Relaxed structures: LuAg2GaS4

In LuAg2GaS4, every Ag atom was replaced by Li, Na, Cu or Au. Each began in the structure of LuAg2GaS4, and the atoms and the lattice relaxed within its symmetry.

LuLi2GaS4 (I-4), relaxed in PBEsol:
{"group": "I-4", "cell": {"a": 5.629, "c": 11.016}, "sites": [["Ga", "2c", 0, 0.5, 0.25], ["Li", "2a", 0, 0, 0], ["Li", "2d", 0, 0.5, 0.75], ["Lu", "2b", 0, 0, 0.5], ["S", "8g", 0.2273, 0.7454, 0.1324]]}

LuNa2GaS4 (I-4), relaxed in PBEsol:
{"group": "I-4", "cell": {"a": 6.408, "c": 9.881}, "sites": [["Ga", "2c", 0, 0.5, 0.25], ["Lu", "2b", 0, 0, 0.5], ["Na", "2a", 0, 0, 0], ["Na", "2d", 0, 0.5, 0.75], ["S", "8g", 0.2019, 0.2717, 0.3695]]}

LuCu2GaS4 (I-4), relaxed in PBEsol:
{"group": "I-4", "cell": {"a": 5.35, "c": 11.118}, "sites": [["Cu", "2a", 0, 0, 0], ["Cu", "2d", 0, 0.5, 0.75], ["Ga", "2c", 0, 0.5, 0.25], ["Lu", "2b", 0, 0, 0.5], ["S", "8g", 0.2293, 0.7704, 0.1339]]}

LuCu2GaS4 (I-4), relaxed in r2SCAN:
{"group": "I-4", "cell": {"a": 5.403, "c": 11.169}, "sites": [["Cu", "2a", 0, 0, 0], ["Cu", "2d", 0, 0.5, 0.75], ["Ga", "2c", 0, 0.5, 0.25], ["Lu", "2b", 0, 0, 0.5], ["S", "8g", 0.2283, 0.7661, 0.134]]}

LuNa2GaS4 (I-4), held on the lattice of LuAg2GaS4, relaxed in HSE06:
{"group": "I-4", "cell": {"a": 5.802, "c": 11.407}, "sites": [["Ga", "2c", 0, 0.5, 0.25], ["Lu", "2b", 0, 0, 0.5], ["Na", "2a", 0, 0, 0], ["Na", "2d", 0, 0.5, 0.75], ["S", "8g", 0.2139, 0.2709, 0.3669]]}

LuNa2GaS4 (I-4), held on the lattice of LuAg2GaS4, relaxed in PBEsol:
{"group": "I-4", "cell": {"a": 5.656, "c": 11.409}, "sites": [["Ga", "2c", 0, 0.5, 0.25], ["Lu", "2b", 0, 0, 0.5], ["Na", "2a", 0, 0, 0], ["Na", "2d", 0, 0.5, 0.75], ["S", "8g", 0.2171, 0.2697, 0.3673]]}

LuNa2GaS4 (I-4), held on the lattice of LuAg2GaS4, relaxed in r2SCAN:
{"group": "I-4", "cell": {"a": 5.766, "c": 11.369}, "sites": [["Ga", "2c", 0, 0.5, 0.25], ["Lu", "2b", 0, 0, 0.5], ["Na", "2a", 0, 0, 0], ["Na", "2d", 0, 0.5, 0.75], ["S", "8g", 0.2146, 0.2705, 0.3671]]}
